Monoclinic Y2ZnHfO6 from first principles

Y2ZnHfO6 was derived from La2ZnPtO6 (C2/m) by replacing La by Y, then replacing Pt by Hf.

HSE06: hybrid DFT (VASP), gave the structure
r2SCAN: meta-GGA DFT (VASP), relaxed for itself
SevenNet-l3i5+D3(BJ): machine-learned potential, relaxed for itself

Computing times, on virtual CPUs of a shared Intel Xeon server
Method | k-points | One run
HSE06 (VASP) | 3×3×3 | not given
r2SCAN (VASP) | 6×6×6 | not given
SCAN (GPAW) | 6×6×6 | 17 min on 4 CPUs
MGGAC (VASP) | 6×6×6 | not given
r2SCANh (VASP) | 3×3×3 | not given
HSE06+BSE (VASP) | 6×6×6 | not given
SevenNet-l3i5+D3(BJ) | n/a | under 1 s on 1 CPU
One run is the wall time to compute the 10-atom cell from scratch, at fixed geometry with those k-points, plus any analysis of its bands, orbitals and charges, which differs between methods. Semilocal runs correct the energies, forces and stresses of HSE06 (VASP) for a coarse k-mesh, and a single run's time leaves them out. The time of a method with +BSE in its name includes its semilocal bands and screening, but not the run whose gap it borrows.

A machine-learned potential finds that this structure, once disturbed, distorts and gains at least 13 meV per atom. The HSE06 k-mesh is coarse, which can put its gap about 0.05 eV off.

The crystal is monoclinic (C2/m). Its primitive cell in fractional coordinates:
a, b, c = 5.736, 5.736, 5.428 Å; α, β, γ = 119.04°, 119.04°, 57.85°
O 0.2692 0.2692 0.1281
O 0.7308 0.7308 0.8719
O 0.8298 0.3293 0.3294
O 0.1702 0.6707 0.6706
O 0.6707 0.1702 0.6706
O 0.3293 0.8298 0.3294
Zn 0 0 0
Y 0.2519 0.2519 0.7123
Y 0.7481 0.7481 0.2877
Hf 0.5 0.5 0.5

Y has 5 O at 2.17 to 2.30 Å; Hf has 6 O at 2.06 Å; Zn has 6 O at 2.04 to 2.39 Å.

At 0 K, SevenNet-l3i5+D3(BJ) finds it unstable, with imaginary vibration at the zone centre (down to 108i cm⁻¹).

Property | HSE06 | r2SCAN | SevenNet-l3i5+D3(BJ)
Band gap (eV) | 5.36 | 4.21 | n/a
Formation energy (eV/atom) | −3.223 | −3.376 | −3.103
Volume per atom (Å³) | 12.58 | 12.53 | 12.66
Bulk modulus (GPa) | n/a | n/a | 134
Harmonic-mean electron mass (m_e) | 0.542 | 0.635 | n/a
Harmonic-mean hole mass (m_e) | n/a | 0.86 | n/a

In HSE06 the gap is indirect. Excitons were added by the Bethe-Salpeter equation (HSE06+BSE, in VASP), on r2SCAN bands moved rigidly to the gap of HSE06. In tests, such excitons' binding energies lay 10 to 90% above those of published calculations. The ions are held still. In a polar crystal their screening weakens the real binding, at times severalfold if it is well under 1 eV. The equation's k-mesh and limited bands can put its refractive index 5% off, or 10% near the absorption edge. HSE06's gap is often 1 to 3 eV too narrow in a wide-gap crystal, and about 1 eV in a thin film, which puts the excitons too low by as much, and an index up to 15% too high. In HSE06+BSE, the lowest direct exciton's binding energy is 0.51 eV, the lowest bright exciton's energy is 5.20 eV and the mean refractive index at 589 nm is 2.06. The binding energy counts from the smallest direct gap, and that exciton is bright.